Relaxed structures: AgCu2Sn

In AgCu2Sn, every Sn atom was replaced by Al, In or Pt. Each began in the structure of AgCu2Sn, and the atoms and the lattice relaxed within its symmetry.

AgCu2Sn (Ama2), relaxed in r2SCAN:
{"group": "Ama2", "cell": {"a": 4.386, "b": 10.038, "c": 5.74}, "sites": [["Ag", "4b", 0.25, 0.0843, 0.2381], ["Cu", "4b", 0.25, 0.0727, 0.7664], ["Cu", "4b", 0.25, 0.3428, 0.4832], ["Sn", "4b", 0.25, 0.3311, 0.0123]]}

AgCu2Sn (Ama2), relaxed in PBEsol:
{"group": "Ama2", "cell": {"a": 4.378, "b": 9.947, "c": 5.665}, "sites": [["Ag", "4b", 0.25, 0.0841, 0.2395], ["Cu", "4b", 0.25, 0.0735, 0.7646], ["Cu", "4b", 0.25, 0.3429, 0.4854], ["Sn", "4b", 0.25, 0.3308, 0.0106]]}

AgCu2Al (Ama2), relaxed in PBEsol:
{"group": "Ama2", "cell": {"a": 4.333, "b": 9.32, "c": 5.335}, "sites": [["Ag", "4b", 0.25, 0.0883, 0.2493], ["Al", "4b", 0.25, 0.332, 0.0085], ["Cu", "4b", 0.25, 0.0813, 0.7519], ["Cu", "4b", 0.25, 0.3345, 0.4903]]}

AgCu2In (Ama2), relaxed in PBEsol:
{"group": "Ama2", "cell": {"a": 4.455, "b": 9.782, "c": 5.543}, "sites": [["Ag", "4b", 0.25, 0.0838, 0.2431], ["Cu", "4b", 0.25, 0.0747, 0.7614], ["Cu", "4b", 0.25, 0.3419, 0.4891], ["In", "4b", 0.25, 0.33, 0.0064]]}

AgCu2Pt (Ama2), relaxed in PBEsol:
{"group": "Ama2", "cell": {"a": 4.388, "b": 9.453, "c": 5.289}, "sites": [["Ag", "4b", 0.25, 0.0813, 0.2416], ["Cu", "4b", 0.25, 0.0809, 0.7486], ["Cu", "4b", 0.25, 0.3272, 0.499], ["Pt", "4b", 0.25, 0.3315, 0.0109]]}

AgCu2Al (Ama2), held on the lattice of AgCu2Sn, relaxed in r2SCAN:
{"group": "Ama2", "cell": {"a": 4.385, "b": 10.041, "c": 5.739}, "sites": [["Ag", "4b", 0.25, 0.0909, 0.2501], ["Al", "4b", 0.25, 0.3308, 0.018], ["Cu", "4b", 0.25, 0.0771, 0.7537], ["Cu", "4b", 0.25, 0.3347, 0.4782]]}

AgCu2Al (Ama2), held on the lattice of AgCu2Sn, relaxed in PBEsol:
{"group": "Ama2", "cell": {"a": 4.378, "b": 9.947, "c": 5.665}, "sites": [["Ag", "4b", 0.25, 0.0906, 0.2503], ["Al", "4b", 0.25, 0.3308, 0.0147], ["Cu", "4b", 0.25, 0.0773, 0.7545], ["Cu", "4b", 0.25, 0.3361, 0.4806]]}
